Relaxed structures: BeHg2Te3

In BeHg2Te3, one Hg atom in 8 (site 2 of 4) was replaced by Al, Ag or Cd. All runs used one cell of 24 atoms, in which the atoms and the lattice relaxed.

BeHg2Te3 (P1), relaxed in r2SCAN (VASP):
24
Lattice="-0.0001 8.8323 -0.0005 2.5752 4.4166 -7.2829 -11.5316 -2.208 0.0203" pbc="T T T"
Be 2.476 4.416 -7.26
Be -1.176 6.624 -7.269
Be 2.476 8.832 -7.26
Be -1.176 11.04 -7.269
Te -8.97 2.209 -4.774
Te -8.97 6.625 -4.774
Te -1.309 6.624 -4.822
Te -1.309 11.04 -4.822
Te -5.068 4.415 -4.558
Te -5.068 8.831 -4.559
Hg -6.436 2.207 -3.612
Hg 1.225 2.209 -3.631
Hg -6.436 6.623 -3.612
Hg 1.225 6.625 -3.631
Hg -2.484 4.416 -3.488
Hg -2.484 8.832 -3.488
Te -10.517 0.001 -0.78
Te -6.103 2.21 -0.839
Te -10.517 4.417 -0.78
Te -6.103 6.627 -0.839
Te -2.524 -0.001 -0.669
Te -2.524 4.415 -0.669
Hg -7.73 0.003 -0.065
Hg -7.73 4.42 -0.065

BeHg2Te3 (P1), relaxed in PBEsol (VASP):
24
Lattice="-0.0002 8.7592 -0.0007 2.5497 4.3801 -7.213 -11.4251 -2.1896 0.0175" pbc="T T T"
Be 2.462 4.38 -7.199
Be 2.462 8.759 -7.199
Te -1.304 6.569 -4.779
Te -1.304 10.949 -4.779
Te -8.894 2.19 -4.732
Te -8.894 6.57 -4.732
Te -5.027 4.379 -4.51
Te -5.027 8.759 -4.511
Hg -6.385 2.189 -3.574
Hg 1.208 2.19 -3.598
Hg -6.385 6.569 -3.574
Hg 1.208 6.57 -3.599
Hg -2.463 4.38 -3.459
Hg -2.463 8.759 -3.459
Te -10.418 0 -0.772
Te -6.047 2.193 -0.824
Te -10.418 4.38 -0.772
Te -6.047 6.572 -0.825
Te -2.498 -0.002 -0.659
Te -2.498 4.378 -0.659
Hg -7.656 0.004 -0.063
Hg -7.656 4.384 -0.063
Be -3.705 2.188 0.001
Be -3.706 6.568 0.001

Al substituting for Hg (site 2 of 4) in BeHg2Te3 (P1), 1 in 8, relaxed in r2SCAN (VASP):
24
Lattice="0.0093 8.8022 -0.0263 2.583 4.4254 -7.2954 -11.505 -2.2127 0.0417" pbc="T T T"
Be -1.208 6.548 -7.285
Be 2.477 4.424 -7.217
Te -1.325 6.543 -4.79
Te -9.052 6.589 -4.815
Te -1.313 11.122 -4.811
Te -8.807 2.205 -4.744
Te -4.921 8.703 -4.702
Te -4.964 4.439 -4.444
Al -2.49 4.435 -3.672
Hg -6.221 2.059 -3.614
Hg 1.275 6.533 -3.602
Hg -6.53 6.724 -3.642
Hg -10.201 0.074 -3.512
Hg -2.418 8.86 -3.407
Te -2.539 4.394 -0.854
Te -6.098 6.636 -0.871
Te -6.087 2.171 -0.837
Te -10.556 4.383 -0.755
Te -10.517 -0.018 -0.696
Te -2.527 -0.001 -0.574
Hg -7.753 4.423 -0.216
Hg -7.729 0.012 0.018
Be -0.137 4.387 -0.024
Be -3.781 6.668 -0.028

Al substituting for Hg (site 2 of 4) in BeHg2Te3 (P1), 1 in 8, relaxed in PBEsol (VASP):
24
Lattice="0.005 8.7318 -0.0237 2.5562 4.3869 -7.2256 -11.3995 -2.1895 0.0388" pbc="T T T"
Be 2.464 4.388 -7.162
Te -8.954 6.549 -4.751
Te -1.315 6.509 -4.759
Te -1.324 11.005 -4.766
Te -8.749 2.188 -4.697
Te -4.89 8.656 -4.671
Te -4.932 4.399 -4.408
Hg -6.196 2.053 -3.572
Al -2.459 4.402 -3.616
Hg 1.249 6.493 -3.578
Hg -6.436 6.663 -3.604
Hg 1.253 2.26 -3.54
Hg -2.424 8.763 -3.372
Te -6.041 6.588 -0.852
Te -6.03 2.154 -0.819
Te -2.52 4.358 -0.802
Te -10.419 -0.008 -0.698
Te -10.462 4.353 -0.75
Te -2.5 0.001 -0.564
Hg -7.678 4.383 -0.238
Hg -7.659 0.011 0.014
Be -3.733 2.139 -0.006
Be -0.126 4.355 -0.012
Be -3.73 6.592 -0.029

Ag substituting for Hg (site 2 of 4) in BeHg2Te3 (P1), 1 in 8, relaxed in r2SCAN (VASP):
24
Lattice="-0.0005 8.7085 -0.0006 2.5652 4.3546 -7.3016 -11.4782 -2.1765 0.0236" pbc="T T T"
Be 2.457 4.355 -7.297
Be -1.143 6.576 -7.282
Be 2.428 8.709 -7.276
Be -1.141 10.84 -7.278
Te -8.932 2.192 -4.799
Te -8.916 6.518 -4.778
Te -1.364 6.458 -4.845
Te -1.339 10.962 -4.84
Te -4.895 4.355 -4.554
Te -5.047 8.7 -4.55
Hg 1.181 2.169 -3.663
Hg -6.405 2.242 -3.648
Hg -6.397 6.456 -3.602
Hg 1.137 6.54 -3.642
Hg -2.409 8.717 -3.532
Ag -2.397 4.349 -3.403
Te -6.072 2.174 -0.867
Te -10.485 0.005 -0.799
Te -10.474 4.352 -0.783
Te -6.076 6.542 -0.834
Te -2.514 -0.001 -0.698
Te -2.515 4.354 -0.68
Hg -7.747 0.018 -0.022
Hg -7.7 4.348 -0.044

Ag substituting for Hg (site 2 of 4) in BeHg2Te3 (P1), 1 in 8, relaxed in PBEsol (VASP):
24
Lattice="-0.0007 8.6347 -0.0006 2.5343 4.3177 -7.2255 -11.3664 -2.1578 0.0141" pbc="T T T"
Be -1.133 6.508 -7.217
Be 2.411 8.636 -7.209
Be -1.13 10.76 -7.214
Te -8.852 2.173 -4.759
Te -1.37 6.389 -4.794
Te -1.343 10.882 -4.789
Te -8.843 6.462 -4.74
Te -4.834 4.322 -4.504
Te -5.005 8.629 -4.5
Hg -6.349 2.232 -3.612
Hg 1.162 2.153 -3.625
Hg -6.348 6.401 -3.576
Hg 1.118 6.481 -3.61
Hg -2.388 8.643 -3.508
Ag -2.376 4.311 -3.359
Te -6.013 2.154 -0.856
Te -10.382 0.005 -0.795
Te -10.371 4.315 -0.782
Te -6.015 6.486 -0.828
Te -2.49 -0.001 -0.693
Te -2.49 4.317 -0.672
Hg -7.668 0.012 -0.028
Be -0.098 -0.001 -0.002
Hg -7.623 4.313 -0.046

Cd substituting for Hg (site 2 of 4) in BeHg2Te3 (P1), 1 in 8, relaxed in r2SCAN (VASP):
24
Lattice="-0.0001 8.8302 -0.0005 2.5765 4.4154 -7.286 -11.5272 -2.2074 0.0239" pbc="T T T"
Be 2.476 4.416 -7.26
Be -1.169 6.637 -7.272
Be 2.466 8.829 -7.259
Be -1.169 11.022 -7.272
Te -8.965 2.209 -4.769
Te -8.971 6.624 -4.769
Te -1.307 6.624 -4.826
Te -1.307 11.035 -4.826
Te -5.063 8.827 -4.564
Te -5.065 4.416 -4.545
Hg -6.43 2.198 -3.608
Hg 1.226 2.21 -3.624
Hg -6.439 6.628 -3.607
Hg 1.226 6.623 -3.624
Cd -2.473 4.415 -3.538
Hg -2.483 8.829 -3.48
Te -10.512 0.001 -0.77
Te -6.101 2.206 -0.835
Te -10.514 4.415 -0.771
Te -6.101 6.629 -0.835
Te -2.523 -0.001 -0.664
Te -2.523 4.414 -0.694
Hg -7.724 4.419 -0.071
Hg -7.728 0.004 -0.047

Cd substituting for Hg (site 2 of 4) in BeHg2Te3 (P1), 1 in 8, relaxed in PBEsol (VASP):
24
Lattice="-0.0001 8.7559 -0.0007 2.5503 4.3785 -7.2178 -11.4184 -2.1888 0.0207" pbc="T T T"
Be 2.461 4.379 -7.2
Be 2.453 8.756 -7.198
Te -1.306 6.566 -4.785
Te -1.304 10.944 -4.785
Te -8.886 2.19 -4.729
Te -8.893 6.567 -4.727
Te -5.013 4.38 -4.502
Te -5.021 8.754 -4.518
Hg -6.374 2.186 -3.574
Hg 1.209 2.192 -3.594
Hg -6.383 6.569 -3.574
Hg 1.206 6.565 -3.594
Cd -2.446 4.377 -3.494
Hg -2.461 8.756 -3.453
Te -10.412 0.002 -0.763
Te -6.044 2.188 -0.824
Te -10.414 4.378 -0.765
Te -6.044 6.572 -0.824
Te -2.499 -0.002 -0.655
Te -2.499 4.376 -0.678
Hg -7.649 4.381 -0.068
Hg -7.653 0.003 -0.049
Be -3.702 2.198 0.002
Be -3.702 6.555 0.001
